Relaxed structures from a DFT study of Ge on Hf's site in HfSiO4 (I41/amd)

They can include metastable forms and reference structures, such as a clean host or a free molecule. Learned potentials proposed many of the starting structures, and made any amorphous part.

A periodic cell (GeHf41O168Si42, charge -1, atomic moments summing to 0.9 μB), relaxed in r2SCAN:
252
Lattice="-13.1625 0 5.9708 -6.5812 -13.1625 0 3.2906 3.2906 14.927" pbc="T T T"
O -4.495 -8.224 0.373
Si -3.289 -4.934 0.747
O -6.581 -10.313 1.12
O -6.581 -12.736 1.175
O -9.872 -12.737 1.824
O -3.28 -6.143 1.834
O -3.291 -3.716 1.825
Si -6.582 -11.496 2.232
Si -6.581 -4.957 2.234
Hf -3.29 -1.645 2.239
O -7.844 -8.226 2.744
O -5.322 -8.225 2.744
O -5.363 -1.645 2.653
O -1.217 -1.645 2.653
O -11.949 -11.526 3.32
O -7.796 -11.504 3.321
O -7.796 -4.949 3.321
O -5.367 -4.95 3.321
Hf -9.871 -11.511 3.73
Si -6.583 -8.226 3.744
Hf -9.871 -4.943 3.731
Hf -3.292 -4.941 3.731
Si -6.581 -1.648 3.731
O -9.871 -2.864 4.145
O -3.29 -2.862 4.145
O -3.289 -0.428 4.145
O -9.898 -9.451 4.16
O -9.899 -7.003 4.16
O -3.268 -7.001 4.16
O -13.159 -9.443 4.809
O -6.583 -9.442 4.839
O -13.159 -7.008 4.81
O -6.584 -7.011 4.839
O -6.581 -2.864 4.81
O -6.582 -0.432 4.812
O 0 -0.426 4.811
Hf -13.163 -11.515 5.223
Hf -6.582 -11.507 5.223
Si -9.884 -8.227 5.227
Hf -13.163 -4.933 5.225
Hf -6.581 -4.946 5.223
Si -9.871 -1.647 5.223
Si -3.289 -1.645 5.223
O -17.66 -11.527 5.629
O -15.232 -11.518 5.639
O -11.091 -11.524 5.64
O -8.656 -11.519 5.639
O -11.091 -4.928 5.641
O -8.656 -4.932 5.64
O -4.505 -4.932 5.64
O -2.07 -4.929 5.641
O -15.236 -8.226 6.289
O -11.097 -8.226 6.314
O -8.667 -8.226 6.309
O -4.502 -8.227 6.309
O -11.086 -1.647 6.304
O -8.655 -1.647 6.303
O -4.506 -1.645 6.303
O -2.073 -1.645 6.303
Si -16.452 -11.518 6.717
Si -9.873 -11.518 6.716
Hf -13.177 -8.224 6.719
Hf -6.584 -8.226 6.714
Si -9.873 -4.934 6.718
Si -3.288 -4.934 6.718
Hf -13.163 -1.631 6.714
Hf -6.581 -1.647 6.715
O -13.162 -10.302 7.13
O -6.584 -10.302 7.138
O -6.585 -6.151 7.136
O -13.162 -6.147 7.131
O -13.162 -3.713 7.131
O -6.584 -3.717 7.129
O -6.582 0.427 7.131
O 0.001 0.427 7.131
O -16.444 -10.309 7.804
O -9.874 -10.303 7.798
O -3.288 -6.151 7.797
O -9.875 -6.15 7.799
O -9.871 -3.718 7.799
O -3.288 -3.717 7.797
O -9.871 0.426 7.795
O -3.291 0.428 7.795
Si -13.163 -11.518 8.209
Hf -16.49 -8.226 8.206
Hf -9.878 -8.226 8.208
Hf -3.292 -8.227 8.21
Si -13.162 -4.93 8.209
Si -6.583 -4.932 8.21
Hf -9.873 -1.643 8.21
Hf -3.29 -1.646 8.211
Si 0 1.642 8.212
O -14.385 -8.226 8.616
O -11.949 -8.226 8.628
O -7.803 -8.226 8.623
O -5.368 -8.228 8.623
O -11.944 -1.646 8.625
O -7.798 -1.645 8.621
O -5.366 -1.644 8.621
O -1.213 -1.644 8.621
O -18.53 -11.505 9.292
O -14.378 -11.521 9.291
O -11.946 -11.516 9.289
O -14.375 -4.928 9.292
O -11.944 -4.932 9.29
O -7.799 -4.931 9.291
O -5.365 -4.932 9.284
O -1.218 1.64 9.291
O 1.216 1.642 9.291
Hf -16.456 -11.51 9.701
Si -13.173 -8.226 9.699
Si -6.586 -8.228 9.701
Hf -9.869 -4.935 9.705
Hf -3.288 -4.936 9.707
Si -13.162 -1.642 9.702
Si -6.582 -1.645 9.701
Si 0.003 -1.645 9.702
Hf -3.291 1.645 9.703
O -16.432 -9.45 10.13
O -9.873 -9.444 10.116
O -9.873 -7.01 10.117
O -3.29 -7.017 10.111
O -9.871 -2.861 10.117
O -3.289 -2.854 10.11
O -9.87 -0.427 10.115
O -3.291 -0.426 10.107
O -13.167 -9.442 10.782
O -6.59 -9.446 10.778
O -13.166 -7.01 10.781
O -6.586 -7.011 10.78
O -13.16 -2.859 10.782
O -6.584 -2.861 10.78
O -6.586 -0.427 10.778
O 0.007 -0.427 10.779
Si -16.448 -8.226 11.198
Si -9.871 -8.227 11.196
Si -3.291 -8.234 11.193
Hf -13.161 -4.935 11.194
Hf -6.569 -4.936 11.197
Si -9.869 -1.643 11.195
Si -3.29 -1.639 11.194
Hf -6.583 1.645 11.195
Hf 0 1.645 11.197
O -17.67 -11.522 11.61
O -15.235 -11.523 11.611
O -11.085 -4.936 11.608
O -8.652 -4.937 11.61
O -4.504 -4.934 11.58
O -2.072 -4.934 11.579
O -4.508 1.642 11.609
O -2.076 1.641 11.609
O 2.076 1.65 11.609
O -4.516 -8.252 12.258
O -15.234 -8.226 12.283
O -11.089 -8.229 12.274
O -8.655 -8.228 12.275
O -11.087 -1.644 12.274
O -8.653 -1.645 12.275
O -4.514 -1.623 12.26
O -2.066 -1.622 12.26
Hf -13.163 -8.226 12.688
Hf -6.575 -8.225 12.688
Si -9.869 -4.938 12.689
Si -3.288 -4.937 12.675
Hf -13.161 -1.644 12.686
Hf -6.574 -1.648 12.689
Hf -0.005 -1.649 12.689
Si -9.872 1.642 12.688
Si -3.292 1.636 12.692
O -13.161 -10.301 13.101
O -6.587 -10.302 13.099
O -13.154 -6.151 13.099
O -6.568 -6.15 13.099
O -13.153 -3.719 13.099
O -6.569 -3.722 13.099
O -6.586 0.43 13.098
O 0.005 0.43 13.099
O -3.289 -6.202 13.669
O -3.289 -3.675 13.676
O -16.453 -10.304 13.766
O -9.873 -10.304 13.765
O -9.874 -6.156 13.766
O -9.873 -3.719 13.766
O -9.871 0.426 13.769
O -3.291 0.424 13.774
Hf -9.87 -8.231 14.181
Hf -3.29 -8.189 14.183
Si -13.153 -4.935 14.179
Si -6.561 -4.936 14.188
Hf -3.289 -1.682 14.183
Hf -9.869 -1.648 14.181
Si -6.582 1.644 14.18
Si -0.001 1.645 14.18
O -14.376 -8.228 14.594
O -11.945 -8.228 14.592
O -7.801 -8.228 14.595
O -5.374 -8.236 14.586
O -11.944 -1.645 14.592
O -7.8 -1.645 14.595
O -5.373 -1.637 14.587
O -1.207 -1.637 14.587
O -7.8 -4.937 15.245
O -14.374 -4.935 15.251
O -11.939 -4.936 15.261
O -5.378 -4.934 15.301
O -7.799 1.644 15.259
O -5.366 1.643 15.259
O -1.216 1.645 15.259
O 1.215 1.645 15.26
Si -13.16 -8.228 15.673
Si -6.582 -8.227 15.673
Hf -9.86 -4.939 15.678
Ge -3.292 -4.928 15.679
Si -6.582 -1.645 15.674
Hf -9.872 1.646 15.674
Hf -3.291 1.631 15.671
O -3.291 -2.852 16.048
O -16.452 -9.447 16.077
O -9.874 -9.449 16.086
O -9.873 -7.016 16.087
O -9.872 -2.86 16.087
O -9.873 -0.428 16.088
O -3.29 -0.43 16.1
O -13.156 -9.447 16.749
O -13.158 -7.011 16.751
O -6.593 -7.019 16.76
O -13.158 -2.861 16.75
O -6.592 -2.853 16.761
O -6.582 -0.425 16.751
Si -9.874 -8.233 17.166
Hf -13.167 -4.937 17.167
Hf -6.548 -4.936 17.164
Si -9.873 -1.645 17.168
Hf -6.58 1.644 17.167
O -11.088 -4.936 17.581
O -8.653 -4.936 17.572
O -8.656 1.648 17.58
O -4.507 1.644 17.579
O -15.229 -8.252 18.23
O -11.09 -8.229 18.246
O -11.09 -1.645 18.246
O -8.658 -1.639 18.248
Hf -13.169 -8.225 18.66
Si -9.866 -4.935 18.656
Si -9.871 1.655 18.663
O -13.175 -6.151 19.07
O -13.174 -3.721 19.069
O -6.576 2.858 19.069
O -9.873 0.432 19.737
O -9.871 2.866 19.746
Si -13.183 -4.936 20.157
O -11.942 -1.644 20.566

A periodic cell (GeHf15O64Si16), relaxed in r2SCAN:
96
Lattice="6.5812 -6.5812 5.9708 6.5812 6.5812 5.9708 -6.5812 -6.5812 5.9708" pbc="T T T"
O -1.22 -1.635 2.673
O 1.208 -1.634 2.668
Hf 3.288 1.662 3.748
Si -0.005 -1.635 3.753
O 3.322 -2.848 4.167
O 3.324 -0.418 4.169
O -0.004 -2.851 4.832
O -0.004 -0.419 4.833
Hf -0.005 -4.94 5.235
Si 3.361 -1.634 5.249
O -4.511 -4.917 5.656
O -2.078 -4.918 5.655
O 2.071 -4.925 5.652
O 4.507 -4.908 5.657
O 4.507 1.644 5.657
O 2.072 1.657 5.653
O 2.145 -1.634 6.332
O 4.615 -1.631 6.332
Ge 6.553 -1.64 6.587
Si -3.295 -4.919 6.737
Si 3.288 -4.919 6.735
Hf -0.006 -1.633 6.734
Si 3.29 1.654 6.735
Hf 6.579 4.948 6.748
O -0.002 -6.137 7.148
O 6.577 -6.055 7.142
O -0.002 -3.703 7.143
O 6.583 -3.577 7.114
O 6.582 0.306 7.11
O 6.58 2.786 7.142
O -3.297 -6.14 7.814
O 3.292 -6.138 7.814
O -3.295 -3.706 7.818
O 3.289 -3.707 7.817
O 3.287 0.44 7.817
O 3.293 2.872 7.816
Hf -3.292 -8.215 8.227
Hf 3.281 -8.214 8.237
Si -0.002 -4.918 8.223
Si 6.58 -4.817 8.21
Hf 3.325 -1.634 8.245
Si 6.579 1.546 8.209
O -1.221 -8.217 8.625
O 1.207 -8.22 8.627
O -1.21 -1.634 8.633
O 1.219 -1.635 8.637
O 5.37 -1.634 8.647
O 7.864 -1.633 8.735
O -1.218 -4.92 9.304
O 1.213 -4.92 9.304
O 5.364 -4.874 9.293
O 7.793 -4.87 9.296
O 5.364 1.603 9.292
O 7.793 1.6 9.295
Si -0.008 -8.21 9.701
Hf 3.289 -4.923 9.723
Si 0.003 -1.633 9.722
Si 6.59 -1.634 9.711
Hf 3.288 1.656 9.724
Hf 9.871 1.654 9.72
O 3.237 -9.43 10.144
O 3.238 -7 10.141
O 3.279 -2.851 10.142
O 3.279 -0.415 10.142
O 9.914 -2.856 10.154
O 9.915 -0.41 10.154
O -0.016 -9.41 10.804
O -0.015 -7.002 10.787
O -0.003 -2.847 10.813
O 6.565 -2.845 10.812
O -0.002 -0.419 10.811
O 6.564 -0.424 10.813
Hf -0.001 -11.494 11.208
Si 3.183 -8.214 11.23
Hf 0 -4.938 11.205
Hf 6.577 -4.911 11.206
Si 3.279 -1.633 11.218
Si 9.888 -1.633 11.223
O 2.071 -4.931 11.626
O 4.503 -4.932 11.624
O 1.931 -8.212 12.311
O 4.413 -8.215 12.301
O 2.062 -1.633 12.298
O 4.493 -1.633 12.298
O 8.662 -1.633 12.29
O 11.096 -1.634 12.313
Si 3.287 -4.929 12.707
Hf 6.575 -1.635 12.687
O 6.58 -6.146 13.117
O 6.578 -3.713 13.115
O 3.288 -6.141 13.791
O 3.283 -3.709 13.785
Hf 3.262 -8.214 14.225
Si 6.579 -4.929 14.195
O 5.365 -4.921 15.278
O 7.793 -4.92 15.277

A periodic cell (GeHf15O64Si16, charge +2), relaxed in HSE06:
96
Lattice="6.5812 -6.5812 5.9708 6.5812 6.5812 5.9708 -6.5812 -6.5812 5.9708" pbc="T T T"
O -1.199 -1.66 2.658
O 1.225 -1.642 2.676
Si 0.002 -1.648 3.739
Hf 3.289 1.628 3.743
O 3.387 -2.847 4.159
O 3.361 -0.435 4.18
O -0.011 -2.84 4.844
O -0.016 -0.45 4.83
Hf -0.004 -4.934 5.23
Si 3.437 -1.649 5.244
O 2.078 -4.879 5.632
O 4.504 -4.93 5.63
O 2.095 1.628 5.644
O 4.528 1.615 5.641
O -4.518 -4.894 5.655
O -2.089 -4.904 5.651
O 2.205 -1.657 6.322
O 4.695 -1.62 6.326
Si -3.303 -4.906 6.733
Si 3.296 -4.909 6.707
Hf 0.126 -1.656 6.693
Si 3.313 1.627 6.722
Hf 6.611 4.957 6.756
O 0.038 -6.136 7.117
O 6.584 -6.039 7.131
O 6.565 -3.528 7.138
Ge 6.365 -1.649 7.15
O 6.493 0.281 7.129
O 6.587 2.768 7.118
O -0.024 -3.705 7.152
O -3.294 -6.131 7.808
O 3.293 -6.126 7.774
O -3.323 -3.702 7.832
O 3.325 -3.692 7.792
O 3.32 0.409 7.798
O 3.326 2.843 7.794
Hf -3.265 -8.216 8.226
Hf 3.311 -8.223 8.162
Si 0.013 -4.94 8.209
Si 6.587 -4.817 8.202
Si 6.559 1.552 8.206
Hf 3.268 -1.634 8.276
O 1.237 -8.332 8.529
O 7.771 -1.634 8.53
O -1.178 -8.093 8.644
O 1.232 -1.657 8.622
O -1.161 -1.647 8.586
O 5.384 -1.647 8.724
O -1.175 -5.011 9.321
O 1.223 -4.899 9.288
O 5.38 -4.859 9.288
O 7.794 -4.882 9.287
O 5.361 1.607 9.299
O 7.778 1.598 9.276
Si 0.056 -8.419 9.61
Hf 3.306 -4.904 9.688
Si 0.024 -1.653 9.708
Hf 3.272 1.648 9.711
Hf 9.872 1.659 9.702
Si 6.66 -1.645 9.759
O 3.234 -6.982 10.039
O 3.126 -9.42 10.1
O 3.287 -2.841 10.142
O 3.286 -0.429 10.144
O 9.891 -0.438 10.147
O 9.927 -2.857 10.152
O -0.107 -9.636 10.561
O 0.504 -7.178 10.737
O 0.01 -2.865 10.788
O 6.662 -2.856 10.804
O 0.02 -0.47 10.804
O 6.651 -0.43 10.795
Si 3.03 -8.164 11.083
Hf -0.013 -11.549 11.153
Hf 0.021 -4.875 11.188
Hf 6.583 -4.94 11.204
Si 3.3 -1.636 11.229
Si 9.916 -1.644 11.227
O 2.072 -4.952 11.623
O 4.496 -4.967 11.612
O 1.331 -7.869 11.702
O 3.99 -8.22 12.335
O 2.089 -1.644 12.305
O 4.525 -1.641 12.288
O 8.695 -1.643 12.269
O 11.129 -1.641 12.29
Si 3.289 -4.952 12.703
Hf 6.606 -1.644 12.688
O 6.597 -6.192 13.071
O 6.542 -3.752 13.116
O 3.22 -6.166 13.784
O 3.311 -3.727 13.776
Si 6.57 -4.992 14.168
Hf 3.385 -8.217 14.32
O 5.344 -5.087 15.217
O 7.798 -5.029 15.226

A periodic cell (GeHf15O64Si16), relaxed in HSE06:
96
Lattice="6.5812 -6.5812 5.9708 6.5812 6.5812 5.9708 -6.5812 -6.5812 5.9708" pbc="T T T"
O -1.215 -1.65 2.656
O 1.215 -1.65 2.657
Si 0 -1.65 3.729
Hf 3.296 1.64 3.735
O 3.362 -2.859 4.172
O 3.364 -0.439 4.172
O 0 -2.859 4.811
O 0 -0.442 4.813
Hf -0.001 -4.941 5.231
Si 3.433 -1.649 5.258
O -4.507 -4.941 5.644
O -2.079 -4.934 5.646
O 2.08 -4.934 5.645
O 4.506 -4.941 5.643
O 2.08 1.635 5.646
O 4.505 1.642 5.642
O 2.187 -1.648 6.315
O 4.675 -1.647 6.353
Si -3.297 -4.938 6.723
Si 3.297 -4.938 6.722
Hf -0.001 -1.651 6.702
Si 3.297 1.64 6.723
Hf 6.583 4.932 6.721
Ge 6.582 -1.655 6.993
O 0.001 -6.137 7.14
O 6.581 -6.058 7.128
O 0.001 -3.711 7.118
O 6.581 -3.574 7.139
O 6.581 0.269 7.133
O 6.581 2.755 7.127
O -3.294 -6.151 7.805
O 3.295 -6.15 7.805
O -3.309 -3.722 7.797
O 3.309 -3.723 7.797
O 3.306 0.425 7.799
O 3.297 2.852 7.806
Hf -3.271 -8.229 8.224
Hf 3.271 -8.229 8.227
Si 0 -4.917 8.207
Si 6.582 -4.845 8.206
Hf 3.298 -1.65 8.224
Si 6.582 1.539 8.203
O -1.207 -8.237 8.608
O 1.207 -8.237 8.608
O 5.395 -1.651 8.642
O 7.767 -1.652 8.642
O -1.209 -1.649 8.614
O 1.209 -1.649 8.613
O -1.221 -4.888 9.271
O 1.221 -4.888 9.27
O 5.37 -4.89 9.287
O 7.793 -4.89 9.288
O 5.37 1.586 9.286
O 7.792 1.586 9.287
Si 0 -8.228 9.715
Hf 3.285 -4.941 9.71
Si 0 -1.647 9.708
Hf 3.286 1.643 9.713
Hf 9.876 1.643 9.71
Si 6.581 -1.651 9.757
O 3.219 -9.441 10.143
O 3.218 -7.02 10.143
O 3.294 -2.859 10.125
O 9.869 -2.859 10.125
O 3.293 -0.439 10.124
O 9.87 -0.44 10.124
O 0 -9.488 10.702
O 0 -6.95 10.673
O 0 -2.856 10.794
O 6.582 -2.865 10.814
O 0 -0.437 10.791
O 6.582 -0.436 10.813
Hf 0.001 -11.473 11.174
Si 3.149 -8.23 11.227
Hf 0.001 -4.982 11.168
Hf 6.58 -4.941 11.199
Si 3.285 -1.649 11.206
Si 9.878 -1.649 11.207
O 2.076 -4.939 11.614
O 4.501 -4.946 11.618
O 1.906 -8.229 12.322
O 4.395 -8.229 12.285
O 2.073 -1.649 12.282
O 4.5 -1.649 12.279
O 8.663 -1.649 12.28
O 11.09 -1.649 12.283
Si 3.284 -4.941 12.694
Hf 6.581 -1.649 12.727
O 6.582 -6.169 13.093
O 6.582 -3.744 13.106
O 3.275 -6.156 13.77
O 3.285 -3.729 13.776
Hf 3.283 -8.232 14.192
Si 6.581 -4.959 14.178
O 5.363 -4.979 15.245
O 7.8 -4.979 15.244

A periodic cell (GeHf15O64Si16, charge -1, net moment 1 μB), relaxed in HSE06:
96
Lattice="6.5812 -6.5812 5.9708 6.5812 6.5812 5.9708 -6.5812 -6.5812 5.9708" pbc="T T T"
O -1.215 -1.641 2.661
O 1.216 -1.641 2.661
Si 0 -1.639 3.732
Hf 3.292 1.655 3.73
O 3.307 -0.428 4.15
O 3.309 -2.85 4.15
O 0 -2.854 4.804
O 0 -0.424 4.803
Hf 0 -4.934 5.223
Si 3.314 -1.639 5.234
O -4.497 -4.934 5.637
O -2.076 -4.927 5.644
O 2.077 -4.927 5.643
O 4.497 -4.934 5.636
O 2.077 1.649 5.643
O 4.498 1.655 5.636
O 2.078 -1.639 6.289
O 4.502 -1.636 6.338
Si -3.291 -4.929 6.718
Si 3.292 -4.929 6.717
Hf 0 -1.638 6.718
Ge 6.582 -1.632 6.724
Si 3.292 1.651 6.717
Hf 6.583 4.944 6.718
O 0.001 -6.136 7.138
O 6.581 -6.143 7.148
O 0 -3.716 7.127
O 6.581 -3.719 7.099
O 6.581 0.439 7.1
O 6.581 2.863 7.146
O -3.293 -6.144 7.792
O 3.293 -6.143 7.792
O -3.286 -3.722 7.798
O 3.287 -3.724 7.798
O 3.288 0.446 7.799
O 3.294 2.865 7.792
Hf -3.287 -8.221 8.212
Hf 3.286 -8.22 8.214
Si 0 -4.922 8.212
Si 6.582 -4.907 8.201
Hf 3.325 -1.639 8.206
Si 6.582 1.629 8.202
O -1.213 -8.218 8.601
O 1.214 -8.218 8.601
O -1.214 -1.639 8.624
O 1.214 -1.639 8.623
O 5.331 -1.638 8.71
O 7.832 -1.638 8.711
O -1.218 -4.91 9.278
O 1.219 -4.91 9.277
O 5.37 -4.913 9.286
O 7.792 -4.913 9.287
O 5.37 1.635 9.285
O 7.793 1.636 9.286
Si 0 -8.221 9.691
Hf 3.289 -4.926 9.705
Si 0.001 -1.639 9.703
Si 6.581 -1.639 9.716
Hf 3.286 1.648 9.706
Hf 9.877 1.649 9.701
O 3.274 -9.431 10.121
O 3.275 -7.009 10.12
O 3.271 -2.858 10.129
O 9.893 -2.857 10.129
O 3.271 -0.42 10.129
O 9.892 -0.421 10.129
O 0 -9.476 10.689
O 0 -6.971 10.698
O -0.001 -2.854 10.782
O 6.581 -2.852 10.806
O 0 -0.426 10.783
O 6.581 -0.426 10.805
Hf 0.001 -11.475 11.202
Si 3.268 -8.22 11.205
Hf 0.002 -4.965 11.201
Hf 6.58 -4.926 11.193
Si 3.283 -1.639 11.194
Si 9.88 -1.639 11.194
O 2.084 -4.926 11.608
O 4.505 -4.933 11.615
O 2.079 -8.218 12.307
O 4.504 -8.221 12.259
O 2.078 -1.639 12.279
O 4.497 -1.638 12.267
O 8.666 -1.639 12.268
O 11.085 -1.639 12.28
Si 3.29 -4.931 12.689
Hf 6.581 -1.64 12.69
O 6.582 -6.142 13.096
O 6.582 -3.723 13.11
O 3.294 -6.137 13.769
O 3.288 -3.715 13.763
Hf 3.256 -8.22 14.173
Si 6.581 -4.938 14.183
O 5.363 -4.953 15.248
O 7.801 -4.953 15.247

A periodic cell (GeHf15O64Si16, charge -2), relaxed in HSE06:
96
Lattice="6.5812 -6.5812 5.9708 6.5812 6.5812 5.9708 -6.5812 -6.5812 5.9708" pbc="T T T"
O -1.222 -1.642 2.67
O 1.223 -1.642 2.671
Si 0 -1.64 3.732
Hf 3.295 1.656 3.731
O 3.287 -2.851 4.139
O 3.283 -0.427 4.138
O 0 -2.861 4.795
O 0 -0.417 4.793
Hf -0.001 -4.931 5.229
Si 3.253 -1.638 5.226
O -4.494 -4.936 5.633
O -2.075 -4.924 5.649
O 2.076 -4.924 5.648
O 4.494 -4.936 5.632
O 2.076 1.647 5.648
O 4.494 1.656 5.633
O 2.005 -1.64 6.259
O 4.39 -1.634 6.346
Si -3.293 -4.927 6.718
Si 3.293 -4.927 6.717
Hf 0 -1.639 6.726
Ge 6.582 -1.631 6.72
Si 3.293 1.649 6.718
Hf 6.583 4.941 6.71
O 0.001 -6.136 7.146
O 6.581 -3.833 7.089
O 0.001 -3.719 7.126
O 6.582 0.55 7.091
O 6.582 -6.218 7.18
O 6.581 2.934 7.174
O -3.296 -6.145 7.787
O 3.296 -6.144 7.787
O -3.286 -3.726 7.802
O 3.286 -3.726 7.802
O 3.285 0.449 7.803
O 3.296 2.867 7.787
Hf -3.289 -8.22 8.206
Hf 3.289 -8.22 8.209
Si 6.582 -4.969 8.21
Si 0 -4.92 8.216
Hf 3.33 -1.638 8.197
Si 6.582 1.689 8.211
O -1.218 -8.218 8.585
O 1.218 -8.218 8.585
O -1.215 -1.638 8.627
O 1.216 -1.638 8.627
O 5.285 -1.638 8.797
O 7.878 -1.639 8.798
O -1.227 -4.893 9.268
O 1.227 -4.893 9.268
O 5.369 -4.936 9.297
O 7.794 -4.935 9.297
O 5.369 1.658 9.296
O 7.794 1.658 9.297
Si 0 -8.221 9.676
Hf 3.287 -4.925 9.704
Si 0 -1.638 9.704
Si 6.582 -1.639 9.73
Hf 3.286 1.648 9.705
Hf 9.877 1.648 9.702
O 3.295 -9.432 10.11
O 3.299 -7.007 10.109
O 3.254 -2.867 10.139
O 9.91 -2.866 10.139
O 3.254 -0.412 10.139
O 9.909 -0.412 10.139
O 0 -9.52 10.603
O 0 -6.925 10.611
O 0 -2.855 10.779
O 6.582 -2.857 10.821
O 0 -0.424 10.781
O 6.582 -0.421 10.821
Hf 0.001 -11.47 11.211
Si 3.329 -8.22 11.196
Hf 0.001 -4.969 11.21
Hf 6.581 -4.929 11.199
Si 3.281 -1.639 11.189
Si 9.882 -1.639 11.19
O 2.087 -4.925 11.604
O 4.506 -4.935 11.62
O 4.577 -8.221 12.229
O 2.192 -8.216 12.316
O 2.081 -1.639 12.281
O 4.498 -1.639 12.259
O 8.665 -1.639 12.26
O 11.082 -1.639 12.282
Si 3.289 -4.932 12.689
Hf 6.581 -1.638 12.69
O 6.582 -6.139 13.094
O 6.582 -3.722 13.118
O 3.296 -6.133 13.774
O 3.286 -3.714 13.758
Hf 3.252 -8.22 14.165
Si 6.582 -4.94 14.187
O 5.354 -4.969 15.238
O 7.809 -4.969 15.237

A periodic cell (GeHf15O64Si16, charge +1, net moment 1 μB), relaxed in HSE06:
96
Lattice="6.5812 -6.5812 5.9708 6.5812 6.5812 5.9708 -6.5812 -6.5812 5.9708" pbc="T T T"
O -1.211 -1.66 2.66
O 1.206 -1.659 2.66
Si -0.003 -1.645 3.74
Hf 3.297 1.64 3.74
O 3.372 -2.855 4.173
O 3.363 -0.441 4.168
O -0.001 -2.849 4.827
O -0.001 -0.43 4.811
Hf 0 -4.929 5.245
Si 3.433 -1.645 5.261
O 4.516 -4.95 5.644
O -4.513 -4.935 5.649
O -2.085 -4.933 5.645
O 2.086 -4.933 5.646
O 2.083 1.633 5.641
O 4.514 1.634 5.649
O 2.185 -1.645 6.316
O 4.682 -1.653 6.353
Si -3.296 -4.937 6.726
Si 3.302 -4.94 6.724
Hf -0.001 -1.646 6.706
Si 3.299 1.636 6.722
Hf 6.579 4.895 6.739
O 0 -6.135 7.135
O 6.585 -6.055 7.132
O 0.001 -3.712 7.135
O 6.583 -3.552 7.082
Ge 6.57 -1.603 7.086
O 6.583 0.292 7.147
O 6.584 2.763 7.127
O -3.305 -6.151 7.804
O 3.307 -6.152 7.805
O -3.296 -3.725 7.803
O 3.304 -3.725 7.798
O 3.313 0.423 7.8
O 3.292 2.85 7.804
Hf -3.3 -8.229 8.219
Hf 3.289 -8.23 8.22
Si 0.003 -4.926 8.213
Si 6.584 -4.813 8.188
Hf 3.279 -1.651 8.222
Si 6.583 1.561 8.216
O -1.219 -8.201 8.579
O 1.213 -8.198 8.586
O -1.209 -1.656 8.617
O 1.207 -1.659 8.616
O 7.765 -1.639 8.648
O 5.397 -1.642 8.654
O -1.209 -4.934 9.289
O 1.216 -4.931 9.288
O 5.376 -4.859 9.272
O 7.793 -4.859 9.272
O 5.377 1.604 9.294
O 7.792 1.606 9.293
Si -0.007 -8.159 9.632
Hf 3.291 -4.943 9.708
Si -0.001 -1.687 9.702
Hf 3.296 1.643 9.709
Hf 9.864 1.649 9.715
Si 6.584 -1.642 9.771
O 3.199 -9.438 10.139
O 3.224 -7.021 10.141
O 3.283 -2.859 10.12
O 9.881 -2.856 10.12
O 3.284 -0.44 10.124
O 9.884 -0.437 10.121
O -0.109 -9.572 10.499
O 0.006 -7.047 10.747
O 0.001 -2.887 10.792
O 6.584 -2.855 10.817
O -0.005 -0.478 10.796
O 6.585 -0.426 10.814
Hf 0.01 -11.613 11.193
Si 3.144 -8.229 11.229
Hf 0.004 -4.986 11.18
Hf 6.585 -4.936 11.195
Si 3.278 -1.651 11.204
Si 9.887 -1.648 11.203
O 2.075 -4.947 11.623
O 4.506 -4.941 11.612
O 1.888 -8.249 12.308
O 4.391 -8.229 12.286
O 2.064 -1.653 12.282
O 4.494 -1.651 12.273
O 11.099 -1.652 12.282
O 8.671 -1.646 12.272
Si 3.293 -4.941 12.694
Hf 6.586 -1.641 12.691
O 6.577 -6.161 13.099
O 6.599 -3.729 13.117
O 3.287 -6.152 13.776
O 3.294 -3.729 13.779
Hf 3.299 -8.234 14.191
Si 6.607 -4.951 14.174
O 7.807 -5.006 15.259
O 5.391 -4.935 15.265
